Crystal record: PdNiSn8 (C222)

This crystal was modelled from PdAuSn8 (C222; itself made from AuSn4 by substitution) by replacing Au by Ni.

Structure relaxed by PBEsol in the program VASP. Relaxed separately: the machine-learned potential MACE-MPA-0.

Computing times, on virtual CPUs of a shared server
Method | k-points | One run
PBEsol (VASP) | 6×6×5 | 4.5 min on 2 CPUs
TPSS (VASP) | 6×6×5 | 5.9 min on 4 CPUs
MACE-MPA-0 | n/a | under 1 s on 1 CPU
One run is the wall time to compute the 10-atom cell from scratch, at fixed geometry with those k-points, plus any analysis of its bands, orbitals and charges, which differs between methods.

The density of states is a broadened average over interpolated bands, and can be 20% or more from the value at the Fermi level itself. The properties listed below are for a state with no moment on Ni.

Property | PBEsol | MACE-MPA-0
Formation energy (eV/atom) | −0.231 | −0.175
Volume per atom (Å³) | 22.88 | 23.95
Bulk modulus (GPa) | n/a | 56
Density of states at E_F (states/eV per atom) | 0.34 | n/a
Highest phonon at Γ (cm⁻¹) | n/a | 160

It has no band gap in PBEsol.

At 0 K, local-orbital PBE in the program CP2K finds no imaginary vibration at the zone centre.

The crystal is orthorhombic (C222). Its primitive cell in POSCAR format:
PdNiSn8
1.0
3.1678 -5.7074 0
3.1678 5.7074 0
0 0 6.3283
Pd Sn Ni
1 8 1
Direct
0.5 0.5 0.5
0.4461 0.198 0.8326
0.5539 0.802 0.8326
0.9604 0.7094 0.6794
0.802 0.5539 0.1674
0.7094 0.9604 0.3206
0.198 0.4461 0.1674
0.2906 0.0396 0.3206
0.0396 0.2906 0.6794
0 0 0